Crystal record: Li2AlGaSe4 (I-4)

This crystal was modelled from CuGaSe2 (I-42d) by making a 1 + 1 superlattice of Ga and Al (001) planes, then replacing Cu by Li.

Structure relaxed by HSE06 in the program VASP. Also run on that structure: PBEsol+SOC (GPAW). Relaxed separately: r2SCAN (VASP).

Computing times, on virtual CPUs of a shared Intel Xeon server
Method | k-points | One run
HSE06 (VASP) | 2×2×2 | not given
r2SCAN (VASP) | 5×5×5 | not given
PBEsol+SOC (GPAW) | 5×5×5 | 1.8 min on 2 CPUs
r2SCAN0 (VASP) | 3×3×3 | not given
HSE06+BSE (VASP) | 6×6×6 | not given
One run is the wall time to compute the 8-atom cell from scratch, at fixed geometry with those k-points, plus any analysis of its bands, orbitals and charges, which differs between methods. Semilocal runs correct the energies, forces and stresses of HSE06 (VASP) for a coarse k-mesh, and a single run's time leaves them out. The time of a method with +BSE in its name includes its semilocal bands and screening, but not the run whose gap it borrows.

Optical values are for the mean permittivity over polarisations, from direct transitions, broadened by 0.1 eV or more, and lack excitons, local fields and phonons. They have a k-mesh of their own (8×8×8), which can leave them a few per cent off. For HSE06 they come from its own bands, often on a coarser mesh. The onset of absorption is not the band gap. In tests on known crystals, it was typically 23% too low in PBEsol and 8% too low in r2SCAN, but 9% too high with the hybrid HSE06. In tests on transparent crystals, the index at 589 nm was typically 11% too high in PBEsol and 6% too high in r2SCAN, and 3 or 4% off with the hybrid HSE06. The HSE06 k-mesh is coarse, which can put its gap about 0.1 eV off.

The crystal is tetragonal, I-4 (No. 82), with a = 5.868 Å, c = 10.818 Å. Its sites are Li 2d (1/2, 0, 1/4), 2a (0, 0, 0); Al 2c (0, 1/2, 1/4); Ga 2b (0, 0, 1/2); Se 8g (0.249, 0.271, 0.1263). Li has 4 Se at 2.55 Å; Al has 4 Se at 2.39 Å; Ga has 4 Se at 2.42 Å.

Band gap (eV): HSE06 gives 3.62, r2SCAN gives 3.15, PBEsol+SOC gives 2.40
Formation energy (eV/atom): HSE06 gives −1.149, r2SCAN gives −1.172
Volume per atom (Å³): HSE06 gives 23.28, r2SCAN gives 23.21
Onset of strong absorption (10 per μm), in eV: HSE06 gives 4.18, r2SCAN gives 3.60
Reflectance at 589 nm (%): HSE06 gives 15.6, r2SCAN gives 17.5
Refractive index at 589 nm: HSE06 gives 2.30, r2SCAN gives 2.44

In HSE06 the gap is direct; the valence edge is mainly Se p; the conduction edge is mainly Se s, Ga s and Se p. r2SCAN0 typically makes a semiconductor's gap 0.7 eV too wide. The hybrid r2SCAN0 in the program VASP disagrees on the band gap, giving 4.57 eV. Excitons were added by the Bethe-Salpeter equation (HSE06+BSE, in VASP), on r2SCAN bands moved rigidly to the gap of HSE06. The equation's k-mesh and limited bands can put its refractive index 5% off, or 10% near the absorption edge. HSE06's gap is often 1 to 3 eV too narrow in a wide-gap crystal, and about 1 eV in a thin film, which puts the excitons too low by as much, and an index up to 15% too high. In HSE06+BSE, the mean refractive index at 589 nm is 2.55.

At 0 K, PBEsol in the program VASP finds no imaginary vibration at the zone centre.